Relaxed structures: HfTe2

Sheets with different numbers of (0001) layers were taken from layered HfTe2, stacked as in the bulk. Each sheet stands free in vacuum, and its atoms and in-plane lattice relaxed.

A sheet of HfTe2 (P63mc), 1 layer, relaxed in PBE+D3(BJ) (VASP):
3
Lattice="3.8984 0 0 -1.9492 3.3761 0 0 0 16.5915" pbc="T T F"
Te 0 0 6.503
Hf 0 2.251 8.298
Te 1.949 1.125 10.093

A sheet of HfTe2 (P63mc), 2 layers, relaxed in PBE+D3(BJ) (VASP):
6
Lattice="3.8888 0 0 -1.9444 3.3678 0 0 0 23.2916" pbc="T T F"
Te 0 0 6.469
Hf 0 2.245 8.273
Te 1.944 1.123 10.063
Te 0 0 13.23
Hf 1.944 1.123 15.028
Te 0 2.245 16.825

A sheet of HfTe2 (P63mc), 3 layers, relaxed in PBE+D3(BJ) (VASP):
9
Lattice="3.8855 0 0 -1.9427 3.3649 0 0 0 29.9917" pbc="T T F"
Te 0 0 6.446
Hf 0 2.243 8.252
Te 1.943 1.122 10.044
Te 0 0 13.201
Hf 1.943 1.122 15.003
Te 0 2.243 16.792
Te 0 0 19.949
Hf 0 2.243 21.748
Te 1.943 1.122 23.548
